Relaxed structures: ZrO2

Films of ZrO2 with (010) faces were cut to different thicknesses. Each has the bulk's composition, and bare surfaces. The in-plane lattice was held at the bulk's, and all atoms relaxed.

ZrO2 (C2/m), relaxed in r2SCAN+D3(BJ)-ATM:
{"group": "C2/m", "cell": {"a": 6.123, "b": 8.928, "c": 5.729, "beta": 121.66}, "sites": [["O", "4i", 0.175, 0, 0.7701], ["O", "8j", 0.204, 0.1703, 0.2866], ["Zr", "2a", 0, 0, 0], ["Zr", "4h", 0, 0.1824, 0.5]]}

The (010) surface of ZrO2 (C2/m), 7.4 Å film, relaxed in HSE06:
15
Lattice="5.8054 0.0022 0 -2.4777 5.1688 0 0 0 18.8523" pbc="T T F"
O 4.28 0.651 6.404
O -0.953 4.52 6.404
Zr -1.239 2.584 6.796
Zr 2.903 0.001 7.704
O 3.032 2.266 7.928
O 0.295 2.905 7.928
O 1.707 0.516 9.426
Zr 1.664 2.585 9.426
O 1.62 4.655 9.426
O 3.032 2.266 10.924
O 0.295 2.905 10.924
Zr 2.903 0.001 11.148
Zr -1.239 2.584 12.056
O 4.28 0.651 12.449
O -0.953 4.52 12.449

The (010) surface of ZrO2 (C2/m), 7.4 Å film, relaxed in PBEsol:
15
Lattice="5.803 0 0 -2.4787 5.1402 0 0 0 18.8523" pbc="T T F"
O 4.285 0.628 6.397
O -0.961 4.512 6.397
Zr -1.239 2.57 6.787
Zr 2.902 0 7.708
O 3.032 2.256 7.928
O 0.293 2.884 7.928
O 1.695 0.5 9.426
Zr 1.662 2.57 9.426
O 1.629 4.64 9.426
O 3.032 2.256 10.924
O 0.293 2.884 10.924
Zr 2.902 0 11.145
Zr -1.239 2.57 12.065
O 4.285 0.628 12.455
O -0.961 4.512 12.455

The (010) surface of ZrO2 (C2/m), 7.4 Å film, relaxed in r2SCAN:
15
Lattice="5.8108 -0.0042 0 -2.4857 5.1778 0 0 0 18.8523" pbc="T T F"
O 4.291 0.635 6.39
O -0.966 4.539 6.39
Zr -1.243 2.589 6.775
Zr 2.905 -0.002 7.7
O 3.034 2.268 7.921
O 0.291 2.905 7.921
O 1.699 0.509 9.426
Zr 1.663 2.587 9.426
O 1.626 4.665 9.426
O 3.034 2.268 10.931
O 0.291 2.905 10.931
Zr 2.905 -0.002 11.152
Zr -1.243 2.589 12.077
O 4.291 0.635 12.462
O -0.966 4.539 12.462

The (010) surface of ZrO2 (C2/m), 7.4 Å film, relaxed in r2SCAN+D3(BJ)-ATM:
15
Lattice="5.7874 -0.0097 0 -2.4806 5.1638 0 0 0 18.8523" pbc="T T F"
O 4.278 0.622 6.387
O -0.971 4.532 6.387
Zr -1.24 2.582 6.766
Zr 2.894 -0.005 7.702
O 3.021 2.257 7.919
O 0.286 2.898 7.919
O 1.684 0.501 9.426
Zr 1.653 2.577 9.426
O 1.623 4.653 9.426
O 3.021 2.257 10.933
O 0.286 2.898 10.933
Zr 2.894 -0.005 11.151
Zr -1.24 2.582 12.086
O 4.278 0.622 12.466
O -0.971 4.532 12.466

The (010) surface of ZrO2 (C2/m), 11.8 Å film, relaxed in HSE06:
24
Lattice="5.8054 0.0022 0 -2.4777 5.1688 0 0 0 23.2941" pbc="T T F"
O 4.274 0.67 6.378
O -0.946 4.5 6.378
Zr -1.239 2.584 6.842
Zr 2.903 0.001 7.655
O 3.031 2.261 7.972
O 0.297 2.91 7.972
O 1.687 0.511 9.373
O 1.64 4.66 9.373
Zr 1.664 2.585 9.514
Zr 2.903 0.001 10.986
O 3.045 2.151 10.986
O 0.283 3.02 10.986
O 4.424 0.436 12.308
Zr -1.239 2.584 12.308
O -1.097 4.735 12.308
Zr 0 0 13.78
O -0.024 2.074 13.921
O 3.351 3.096 13.921
O 4.438 0.327 15.322
O -1.11 4.844 15.322
Zr -1.239 2.584 15.639
Zr 2.903 0.001 16.452
O 3.195 1.917 16.916
O 0.132 3.254 16.916

The (010) surface of ZrO2 (C2/m), 11.8 Å film, relaxed in PBEsol:
24
Lattice="5.803 0 0 -2.4787 5.1402 0 0 0 23.2941" pbc="T T F"
O 4.279 0.649 6.37
O -0.955 4.491 6.37
Zr -1.239 2.57 6.834
Zr 2.902 0 7.656
O 3.03 2.249 7.972
O 0.294 2.892 7.972
O 1.675 0.496 9.372
O 1.649 4.644 9.372
Zr 1.662 2.57 9.516
Zr 2.902 0 10.981
O 3.042 2.148 10.988
O 0.283 2.993 10.988
O 4.424 0.422 12.306
Zr -1.239 2.57 12.313
O -1.099 4.718 12.306
Zr 0 0 13.778
O -0.013 2.074 13.922
O 3.337 3.066 13.922
O 4.435 0.322 15.322
O -1.111 4.819 15.322
Zr -1.239 2.57 15.638
Zr 2.902 0 16.46
O 3.186 1.921 16.924
O 0.138 3.219 16.924

The (010) surface of ZrO2 (C2/m), 11.8 Å film, relaxed in r2SCAN:
24
Lattice="5.8108 -0.0042 0 -2.4857 5.1778 0 0 0 23.2941" pbc="T T F"
O 4.285 0.654 6.353
O -0.96 4.519 6.353
Zr -1.243 2.589 6.811
Zr 2.905 -0.002 7.639
O 3.032 2.262 7.954
O 0.293 2.912 7.954
O 1.678 0.503 9.364
O 1.647 4.67 9.364
Zr 1.663 2.587 9.504
Zr 2.905 -0.002 10.98
O 3.047 2.157 10.981
O 0.278 3.017 10.981
O 4.426 0.426 12.313
Zr -1.243 2.589 12.314
O -1.101 4.748 12.313
Zr 0 0 13.79
O -0.016 2.084 13.93
O 3.341 3.09 13.93
O 4.441 0.321 15.34
O -1.116 4.853 15.34
Zr -1.243 2.589 15.655
Zr 2.905 -0.002 16.483
O 3.188 1.928 16.941
O 0.137 3.246 16.941

The (010) surface of ZrO2 (C2/m), 11.8 Å film, relaxed in r2SCAN+D3(BJ)-ATM:
24
Lattice="5.7874 -0.0097 0 -2.4806 5.1638 0 0 0 23.2941" pbc="T T F"
O 4.272 0.641 6.349
O -0.966 4.513 6.349
Zr -1.24 2.582 6.8
Zr 2.894 -0.005 7.64
O 3.018 2.249 7.95
O 0.289 2.905 7.95
O 1.663 0.495 9.364
O 1.644 4.659 9.364
Zr 1.653 2.577 9.502
Zr 2.894 -0.005 10.977
O 3.034 2.149 10.978
O 0.273 3.005 10.978
O 4.407 0.418 12.316
Zr -1.24 2.582 12.317
O -1.1 4.736 12.316
Zr 0 0 13.792
O -0.01 2.082 13.931
O 3.316 3.072 13.931
O 4.423 0.318 15.344
O -1.116 4.836 15.344
Zr -1.24 2.582 15.654
Zr 2.894 -0.005 16.494
O 3.168 1.926 16.945
O 0.138 3.228 16.945

The (010) surface of ZrO2 (C2/m), 16.3 Å film, relaxed in HSE06:
33
Lattice="5.8054 0.0022 0 -2.4777 5.1688 0 0 0 27.7358" pbc="T T F"
O 4.274 0.668 6.381
O -0.946 4.503 6.381
Zr -1.239 2.584 6.834
Zr 2.903 0.001 7.663
O 3.03 2.264 7.965
O 0.297 2.907 7.965
O 1.688 0.51 9.379
O 1.639 4.661 9.379
Zr 1.664 2.585 9.497
Zr 2.903 0.001 11.011
O 3.05 2.147 10.967
O 0.278 3.024 10.967
O 4.421 0.432 12.339
Zr -1.239 2.584 12.255
O -1.093 4.739 12.339
Zr 0 0 13.868
O -0.004 2.08 13.868
O 3.332 3.091 13.868
O 4.421 0.432 15.396
O -1.093 4.739 15.396
Zr -1.239 2.584 15.481
Zr 2.903 0.001 16.725
O 3.05 2.147 16.769
O 0.278 3.024 16.769
Zr 1.664 2.585 18.239
O 1.688 0.51 18.357
O 1.639 4.661 18.357
O 3.03 2.264 19.771
O 0.297 2.907 19.771
Zr 2.903 0.001 20.073
Zr -1.239 2.584 20.901
O 4.274 0.668 21.355
O -0.946 4.503 21.355

The (010) surface of ZrO2 (C2/m), 16.3 Å film, relaxed in PBEsol:
33
Lattice="5.803 0 0 -2.4787 5.1402 0 0 0 27.7358" pbc="T T F"
O 4.279 0.646 6.373
O -0.955 4.494 6.373
Zr -1.239 2.57 6.826
Zr 2.902 0 7.665
O 3.029 2.251 7.965
O 0.295 2.889 7.965
O 1.676 0.495 9.378
O 1.648 4.646 9.378
Zr 1.662 2.57 9.499
Zr 2.902 0 11.007
O 3.046 2.143 10.968
O 0.278 2.997 10.968
O 4.42 0.418 12.34
Zr -1.239 2.57 12.26
O -1.095 4.722 12.34
Zr 0 0 13.868
O 0.007 2.082 13.868
O 3.317 3.059 13.868
O 4.42 0.418 15.396
O -1.095 4.722 15.396
Zr -1.239 2.57 15.476
Zr 2.902 0 16.729
O 3.046 2.143 16.768
O 0.278 2.997 16.768
Zr 1.662 2.57 18.237
O 1.676 0.495 18.358
O 1.648 4.646 18.358
O 3.029 2.251 19.771
O 0.295 2.889 19.771
Zr 2.902 0 20.071
Zr -1.239 2.57 20.91
O 4.279 0.646 21.363
O -0.955 4.494 21.363

The (010) surface of ZrO2 (C2/m), 16.3 Å film, relaxed in r2SCAN:
33
Lattice="5.8108 -0.0042 0 -2.4857 5.1778 0 0 0 27.7358" pbc="T T F"
O 4.285 0.652 6.346
O -0.96 4.521 6.346
Zr -1.243 2.589 6.793
Zr 2.905 -0.002 7.638
O 3.031 2.265 7.936
O 0.294 2.909 7.936
O 1.679 0.502 9.359
O 1.646 4.671 9.359
Zr 1.663 2.587 9.477
Zr 2.905 -0.002 10.995
O 3.051 2.152 10.951
O 0.274 3.021 10.951
O 4.423 0.422 12.334
Zr -1.243 2.589 12.251
O -1.098 4.751 12.334
Zr 0 0 13.868
O 0.004 2.09 13.868
O 3.321 3.083 13.868
O 4.423 0.422 15.402
O -1.098 4.751 15.402
Zr -1.243 2.589 15.485
Zr 2.905 -0.002 16.74
O 3.051 2.152 16.785
O 0.274 3.021 16.785
Zr 1.663 2.587 18.258
O 1.679 0.502 18.376
O 1.646 4.671 18.376
O 3.031 2.265 19.799
O 0.294 2.909 19.799
Zr 2.905 -0.002 20.098
Zr -1.243 2.589 20.943
O 4.285 0.652 21.389
O -0.96 4.521 21.389

The (010) surface of ZrO2 (C2/m), 16.3 Å film, relaxed in r2SCAN+D3(BJ)-ATM:
33
Lattice="5.7874 -0.0097 0 -2.4806 5.1638 0 0 0 27.7358" pbc="T T F"
O 4.272 0.639 6.341
O -0.965 4.515 6.341
Zr -1.24 2.582 6.781
Zr 2.894 -0.005 7.637
O 3.018 2.252 7.931
O 0.289 2.902 7.931
O 1.664 0.494 9.358
O 1.642 4.66 9.358
Zr 1.653 2.577 9.474
O 3.038 2.145 10.948
O 0.269 3.009 10.948
Zr 2.894 -0.005 10.991
O 4.404 0.415 12.335
Zr -1.24 2.582 12.253
O -1.097 4.739 12.335
Zr 0 0 13.868
O 0.01 2.089 13.868
O 3.297 3.065 13.868
O 4.404 0.415 15.401
O -1.097 4.739 15.401
Zr -1.24 2.582 15.483
Zr 2.894 -0.005 16.745
O 3.038 2.145 16.788
O 0.269 3.009 16.788
Zr 1.653 2.577 18.261
O 1.664 0.494 18.378
O 1.642 4.66 18.378
O 3.018 2.252 19.805
O 0.289 2.902 19.805
Zr 2.894 -0.005 20.099
Zr -1.24 2.582 20.954
O 4.272 0.639 21.395
O -0.965 4.515 21.395
